YGa2In3N6 (P4mm)

This crystal was built from YSc2In3N6 (P4mm; itself made from ScN by substitution) by rearranging the Sc and Y atoms into a pattern of space group P4mm, then replacing Sc by Ga.

Structure relaxed by PBEsol in a DFT program. Relaxed separately: the machine-learned potential PET-MAD-S 1.6.

Computing times, on virtual CPUs of a shared Intel Xeon (Granite Rapids) server
Method | k-points | One run
PBEsol | 10×10×3 | 94 s on 1 CPU
PET-MAD-S 1.6 | n/a | under 1 s on 1 CPU
One run is the wall time to compute the 12-atom cell from scratch, at fixed geometry with those k-points, plus any analysis of its bands, orbitals and charges, which differs between methods.

A machine-learned potential finds that this structure, once disturbed, distorts and gains at least 258 meV per atom. The density of states is a broadened average over interpolated bands, and can be 20% or more from the value at the Fermi level itself. The orbitals' densities at the program's own Fermi level add up to more than the PBEsol density of states. Two such values in three are over 10% too low, and some by half.

The crystal is tetragonal, P4mm (No. 99), with a = 3.281 Å, c = 13.364 Å. Its sites are N 1a (0, 0, 0.1487), 1b (1/2, 1/2, 0.3242), 1a (0, 0, 0.5040), 1b (1/2, 1/2, 0.6881), 1a (0, 0, 0.8456), 1b (1/2, 1/2, 0.9887); Y 1b (1/2, 1/2, 0.5058); Ga 1b (1/2, 1/2, 0.8429), 1a (0, 0, 0.9918); In 1b (1/2, 1/2, 0.1519), 1a (0, 0, 0.3246), 1a (0, 0, 0.6835).

At 0 K, PBEsol finds it unstable, with imaginary vibration at the zone centre (down to 273i cm⁻¹).

Formation energy (eV/atom): PBEsol gives −0.208, PET-MAD-S 1.6 gives −0.307
Volume per atom (Å³): PBEsol gives 11.99, PET-MAD-S 1.6 gives 12.03
Density of states within 0.4 eV of E_F (states/eV per atom): PBEsol gives 0.03
Highest phonon at Γ (cm⁻¹): PBEsol gives 709, PET-MAD-S 1.6 gives 744

It has no band gap in PBEsol.